Computed properties of CaRuO3 (Imma)

CaRuO3 was modelled from SrRuO3 (Imma) by replacing Sr by Ca.

The DFT code relaxed the cell in PBEsol, with the DFT code's soft PAW datasets, plane waves to 420 eV, Gaussian smearing of 0.1 eV. That geometry also served for the hybrid HSEsol. A copy was also relaxed with the machine-learned potential MACE-MPA-0.

Computing times, on virtual CPUs of a shared Intel Xeon (Granite Rapids) server
Method | k-points | One run
PBEsol | 9×9×9 | 2.5 min on 2 CPUs
r2SCAN | 9×9×9 | 2.2 min on 2 CPUs
HSEsol | 5×5×5 | 6.6 min on 4 CPUs
MACE-MPA-0 | n/a | under 1 s on 1 CPU
One run is the wall time to compute the 10-atom cell from scratch, at fixed geometry with those k-points, plus any analysis of its bands, orbitals and charges, which differs between methods.

Bulk CaRuO3 was computed with parallel spins. At its relaxed geometry under PBEsol, the lower of two antiparallel starts ends within 15 meV per magnetic atom, so the true order is left open.

data_CaRuO3
_symmetry_space_group_name_H-M 'Imma'
_symmetry_Int_Tables_number 74
_cell_length_a 5.411
_cell_length_b 7.601
_cell_length_c 5.457
_cell_angle_alpha 90
_cell_angle_beta 90
_cell_angle_gamma 90
loop_
_atom_site_label
_atom_site_fract_x
_atom_site_fract_y
_atom_site_fract_z
O1 0.25 0.0572 0.75
O2 0 0.25 0.3969
Ca1 0 0.75 0.0188
Ru1 0 0 0.5

Formation energy (eV/atom): PBEsol gives −1.879, MACE-MPA-0 gives −1.937
Spin moment per atom (μB): PBEsol gives 0.28, HSEsol gives 0.40
Volume per atom (Å³): PBEsol gives 11.22, MACE-MPA-0 gives 11.82
Bulk modulus (GPa): MACE-MPA-0 gives 164

It has no band gap in PBEsol, and the states at the Fermi level are mainly Ru d and O p.

A sample of this composition has been made, with a cell that fits Pnma (Jin et al., 2008).

At 0 K, MACE-MPA-0 finds it unstable, with imaginary vibration in a supercell of 80 atoms (down to 123i cm⁻¹).